CaSn3Se4 (Cmmm)

The starting structure is a calculated one from the Alexandria database (agm006037994).

Method
Structure relaxed by r2SCAN in our DFT code. Relaxed separately: PBEsol (our DFT code), the machine-learned potential PET-OMat-S and the hybrid CAM-B3LYP (our DFT code).

Computing times, on virtual CPUs of a shared AMD EPYC server
Method | k-points | One run
r2SCAN (our DFT code) | 4×4×7 | 63 s on 1 CPU
r2SCAN (VASP) | 4×4×7 | not given
PBEsol (our DFT code) | 4×4×7 | 42 s on 1 CPU
MS2 (VASP) | 4×4×7 | not given
r2SCAN-L (VASP) | 4×4×7 | not given
CAM-B3LYP (our DFT code) | 2×2×4 | 70 s on 1 CPU
HSE06 (our DFT code) | 2×2×4 | 73 s on 1 CPU
HSE06 (VASP) | 2×2×4 | not given
PET-OMat-S | n/a | under 1 s on 1 CPU
One run is the wall time to compute the 8-atom cell from scratch, at fixed geometry with those k-points, plus any analysis of its bands, orbitals and charges, which differs between methods. Semilocal runs correct the energies, forces and stresses of CAM-B3LYP (our DFT code), HSE06 (our DFT code) and HSE06 (VASP) for a coarse k-mesh, and a single run's time leaves them out.

CAM-B3LYP is a long-range-corrected hybrid that was made for molecules, and leaves out a solid's screening.

Properties
Property | Method and value
Formation energy (eV/atom) | r2SCAN gives −0.864, PBEsol gives −0.823, PET-OMat-S gives −0.812
Volume per atom (Å³) | r2SCAN gives 27.26, PBEsol gives 26.36, PET-OMat-S gives 27.82, CAM-B3LYP gives 28.17
Bulk modulus (GPa) | PBEsol gives 55, PET-OMat-S gives 48
Shear modulus (GPa) | PBEsol gives 29, PET-OMat-S gives 25
Debye temperature from elasticity (K) | PBEsol gives 254, PET-OMat-S gives 236
Highest TO phonon at Γ (cm⁻¹) | r2SCAN gives 190, PBEsol gives 189, PET-OMat-S gives 180

It has no band gap in r2SCAN. It has none in HSE06 either.

Stability
At 0 K, r2SCAN finds it unstable, with imaginary vibration at the zone centre (down to 46i cm⁻¹), though PBEsol finds no imaginary vibration at the zone centre.

Structure
data_CaSn3Se4
_symmetry_space_group_name_H-M 'Cmmm'
_symmetry_Int_Tables_number 65
_cell_length_a 8.528
_cell_length_b 12.037
_cell_length_c 4.248
_cell_angle_alpha 90
_cell_angle_beta 90
_cell_angle_gamma 90
loop_
_atom_site_label
_atom_site_fract_x
_atom_site_fract_y
_atom_site_fract_z
Ca1 0 0 0
Se1 0.2449 0 0.5
Se2 0 0.2475 0
Sn1 0 0.5 0
Sn2 0.25 0.25 0.5

Ca has 6 Se at 2.98 Å; Sn has 6 Se at 3.01 to 3.04 Å.